Relaxed structures: Ba2CaNbO6

A uniaxial stress strained Ba2CaNbO6 along [100]. Positive strain is tensile. Indices refer to the conventional cell of the ordered crystal (C2/m). The atoms and the rest of the lattice relaxed, so that the only stress is the imposed one.

Ba2CaNbO6 (C2/m), relaxed in HSE06:
{"group": "C2/m", "cell": {"a": 10.384, "b": 5.983, "c": 6.035, "beta": 125.32}, "sites": [["Ba", "4i", 0.2493, 0, 0.7469], ["Ca", "2a", 0, 0, 0], ["Nb", "2d", 0, 0.5, 0.5], ["O", "4i", 0.2306, 0.5, 0.7815], ["O", "8j", 0.0269, 0.2673, 0.2971]]}

Ba2CaNbO6 (C2/m), relaxed in HISS:
{"group": "C2/m", "cell": {"a": 10.327, "b": 5.967, "c": 6.017, "beta": 125.16}, "sites": [["Ba", "4i", 0.2497, 0, 0.7512], ["Ca", "2a", 0, 0, 0], ["Nb", "2d", 0, 0.5, 0.5], ["O", "4i", 0.231, 0.5, 0.6825], ["O", "8j", 0.024, 0.2677, 0.7533]]}

Ba2CaNbO6 (C2/m), -1.5% uniaxial strain along [100], relaxed in r2SCAN:
{"group": "C2/m", "cell": {"a": 10.246, "b": 6.012, "c": 6.024, "beta": 124.64}, "sites": [["Ba", "4i", 0.2485, 0, 0.7462], ["Ca", "2a", 0, 0, 0], ["Nb", "2d", 0, 0.5, 0.5], ["O", "4i", 0.2316, 0.5, 0.7803], ["O", "8j", 0.0271, 0.2665, 0.2958]]}

Ba2CaNbO6 (C2/m), -1.5% uniaxial strain along [100], relaxed in PBEsol:
{"group": "C2/m", "cell": {"a": 10.151, "b": 5.95, "c": 5.997, "beta": 124.55}, "sites": [["Ba", "4i", 0.2476, 0, 0.7434], ["Ca", "2a", 0, 0, 0], ["Nb", "2d", 0, 0.5, 0.5], ["O", "4i", 0.2313, 0.5, 0.7934], ["O", "8j", 0.0352, 0.2651, 0.3043]]}

Ba2CaNbO6 (C2/m), -1.5% uniaxial strain along [100], relaxed in HSE06:
{"group": "C2/m", "cell": {"a": 10.231, "b": 5.992, "c": 6.029, "beta": 124.57}, "sites": [["Ba", "4i", 0.2481, 0, 0.744], ["Ca", "2a", 0, 0, 0], ["Nb", "2d", 0, 0.5, 0.5], ["O", "4i", 0.2302, 0.5, 0.7828], ["O", "8j", 0.0301, 0.2672, 0.3002]]}

Ba2CaNbO6 (C2/m), -1.5% uniaxial strain along [100], relaxed in HISS:
{"group": "C2/m", "cell": {"a": 10.253, "b": 5.964, "c": 6.025, "beta": 124.86}, "sites": [["Ba", "4i", 0.2485, 0, 0.7442], ["Ca", "2a", 0, 0, 0], ["Nb", "2d", 0, 0.5, 0.5], ["O", "4i", 0.2303, 0.5, 0.7792], ["O", "8j", 0.0281, 0.2674, 0.2989]]}

Ba2CaNbO6 (C2/m), -3% uniaxial strain along [100], relaxed in r2SCAN:
{"group": "C2/m", "cell": {"a": 10.09, "b": 6.027, "c": 6.01, "beta": 123.91}, "sites": [["Ba", "4i", 0.2471, 0, 0.7448], ["Ca", "2a", 0, 0, 0], ["Nb", "2d", 0, 0.5, 0.5], ["O", "4i", 0.2315, 0.5, 0.7807], ["O", "8j", 0.0291, 0.2663, 0.2973]]}

Ba2CaNbO6 (C2/m), -3% uniaxial strain along [100], relaxed in PBEsol:
{"group": "C2/m", "cell": {"a": 9.996, "b": 5.965, "c": 5.984, "beta": 123.8}, "sites": [["Ba", "4i", 0.2458, 0, 0.7417], ["Ca", "2a", 0, 0, 0], ["Nb", "2d", 0, 0.5, 0.5], ["O", "4i", 0.2311, 0.5, 0.7928], ["O", "8j", 0.0366, 0.2648, 0.3053]]}

Ba2CaNbO6 (C2/m), -3% uniaxial strain along [100], relaxed in HSE06:
{"group": "C2/m", "cell": {"a": 10.075, "b": 6.005, "c": 6.02, "beta": 123.86}, "sites": [["Ba", "4i", 0.2465, 0, 0.7417], ["Ca", "2a", 0, 0, 0], ["Nb", "2d", 0, 0.5, 0.5], ["O", "4i", 0.2301, 0.5, 0.7833], ["O", "8j", 0.0323, 0.267, 0.3021]]}

Ba2CaNbO6 (C2/m), -3% uniaxial strain along [100], relaxed in HISS:
{"group": "C2/m", "cell": {"a": 10.097, "b": 5.976, "c": 6.013, "beta": 124.13}, "sites": [["Ba", "4i", 0.247, 0, 0.7425], ["Ca", "2a", 0, 0, 0], ["Nb", "2d", 0, 0.5, 0.5], ["O", "4i", 0.2302, 0.5, 0.7798], ["O", "8j", 0.0302, 0.2672, 0.3006]]}

Ba2CaNbO6 (C2/m), -4.5% uniaxial strain along [100], relaxed in r2SCAN:
{"group": "C2/m", "cell": {"a": 9.934, "b": 6.04, "c": 5.999, "beta": 123.16}, "sites": [["Ba", "4i", 0.2455, 0, 0.7433], ["Ca", "2a", 0, 0, 0], ["Nb", "2d", 0, 0.5, 0.5], ["O", "4i", 0.2313, 0.5, 0.7809], ["O", "8j", 0.0309, 0.266, 0.2988]]}

Ba2CaNbO6 (C2/m), -4.5% uniaxial strain along [100], relaxed in PBEsol:
{"group": "C2/m", "cell": {"a": 9.842, "b": 5.978, "c": 5.973, "beta": 123.03}, "sites": [["Ba", "4i", 0.2439, 0, 0.7401], ["Ca", "2a", 0, 0, 0], ["Nb", "2d", 0, 0.5, 0.5], ["O", "4i", 0.2308, 0.5, 0.7921], ["O", "8j", 0.0379, 0.2644, 0.3062]]}

Ba2CaNbO6 (C2/m), -4.5% uniaxial strain along [100], relaxed in HSE06:
{"group": "C2/m", "cell": {"a": 9.92, "b": 6.016, "c": 6.011, "beta": 123.12}, "sites": [["Ba", "4i", 0.2447, 0, 0.74], ["Ca", "2a", 0, 0, 0], ["Nb", "2d", 0, 0.5, 0.5], ["O", "4i", 0.23, 0.5, 0.7829], ["O", "8j", 0.0339, 0.2668, 0.3033]]}

Ba2CaNbO6 (C2/m), -4.5% uniaxial strain along [100], relaxed in HISS:
{"group": "C2/m", "cell": {"a": 9.941, "b": 5.987, "c": 6.001, "beta": 123.36}, "sites": [["Ba", "4i", 0.2453, 0, 0.7412], ["Ca", "2a", 0, 0, 0], ["Nb", "2d", 0, 0.5, 0.5], ["O", "4i", 0.2301, 0.5, 0.7796], ["O", "8j", 0.0317, 0.267, 0.3017]]}

Ba2CaNbO6 (C2/m), -4.5% uniaxial strain along [100], other dimensions held, relaxed in r2SCAN:
{"group": "C2/m", "cell": {"a": 9.934, "b": 5.996, "c": 5.951, "beta": 124.12}, "sites": [["Ba", "4i", 0.247, 0, 0.7456], ["Ca", "2a", 0, 0, 0], ["Nb", "2d", 0, 0.5, 0.5], ["O", "4i", 0.2329, 0.5, 0.7862], ["O", "8j", 0.0306, 0.2657, 0.2979]]}

Ba2CaNbO6 (C2/m), -4.5% uniaxial strain along [100], other dimensions held, relaxed in PBEsol:
{"group": "C2/m", "cell": {"a": 9.842, "b": 5.934, "c": 5.925, "beta": 124.05}, "sites": [["Ba", "4i", 0.246, 0, 0.7432], ["Ca", "2a", 0, 0, 0], ["Nb", "2d", 0, 0.5, 0.5], ["O", "4i", 0.2327, 0.5, 0.7971], ["O", "8j", 0.0372, 0.2642, 0.3048]]}

Ba2CaNbO6 (C2/m), -4.5% uniaxial strain along [100], other dimensions held, relaxed in HSE06:
{"group": "C2/m", "cell": {"a": 9.92, "b": 5.984, "c": 5.945, "beta": 124.09}, "sites": [["Ba", "4i", 0.2468, 0, 0.7435], ["Ca", "2a", 0, 0, 0], ["Nb", "2d", 0, 0.5, 0.5], ["O", "4i", 0.2317, 0.5, 0.7886], ["O", "8j", 0.0333, 0.2667, 0.3017]]}

Ba2CaNbO6 (C2/m), -4.5% uniaxial strain along [100], other dimensions held, relaxed in HISS:
{"group": "C2/m", "cell": {"a": 9.941, "b": 5.968, "c": 5.925, "beta": 124.57}, "sites": [["Ba", "4i", 0.2477, 0, 0.7448], ["Ca", "2a", 0, 0, 0], ["Nb", "2d", 0, 0.5, 0.5], ["O", "4i", 0.2323, 0.5, 0.7855], ["O", "8j", 0.0305, 0.2673, 0.299]]}
